Sc2MgSnO6 (P-6m2)

This crystal was built from Sc2CdSnO6 (P-6m2; itself made from InGaO3 by substitution) by replacing Cd by Mg.

How was it computed?
PBEsol: plane-wave DFT (VASP), gave the structure
PBEsol0: hybrid DFT (VASP), at the PBEsol geometry
MACE-MPA-0+D3(BJ): machine-learned potential, relaxed for itself

Computing times, on virtual CPUs of a shared server
Method | k-points | One run
PBEsol (VASP) | 8×8×2 | 2.6 min on 1 CPU
r2SCAN (VASP) | 8×8×2 | 6 min on 6 CPUs
PBEsol0 (VASP) | 5×5×1 | 8.4 min on 4 CPUs
MACE-MPA-0+D3(BJ) | n/a | under 1 s on 1 CPU
One run is the wall time to compute the 10-atom cell from scratch, at fixed geometry with those k-points, plus any analysis of its bands, orbitals and charges, which differs between methods.

A machine-learned potential finds that this structure, once disturbed, distorts and gains at least 37 meV per atom.

What does the calculation predict?
Property | Method and value
Band gap (eV) | PBEsol gives 1.31, PBEsol0 gives 3.16
Formation energy (eV/atom) | PBEsol gives −2.735, MACE-MPA-0+D3(BJ) gives −2.837
Volume per atom (Å³) | PBEsol gives 11.95, MACE-MPA-0+D3(BJ) gives 12.08
Bulk modulus (GPa) | MACE-MPA-0+D3(BJ) gives 150
Harmonic-mean electron mass (m_e) | PBEsol gives 0.627
Harmonic-mean hole mass (m_e) | PBEsol gives 1.19

In PBEsol the gap is direct; the valence edge is mainly O p; the conduction edge is mainly O p and Sn s.

What is known of its stability?
At 0 K, MACE-MPA-0+D3(BJ) finds it unstable, with imaginary vibration in a supercell of 40 atoms (down to 153i cm⁻¹).

Where are the atoms?
The crystal is hexagonal, P-6m2 (No. 187), with a = 3.488 Å, c = 11.340 Å. Its sites are O 2h (1/3, 2/3, 0.1743), 2i (2/3, 1/3, 0.3267), 1a (0, 0, 0), 1b (0, 0, 1/2); Sc 2g (0, 0, 0.2177); Mg 1c (1/3, 2/3, 0); Sn 1f (2/3, 1/3, 1/2).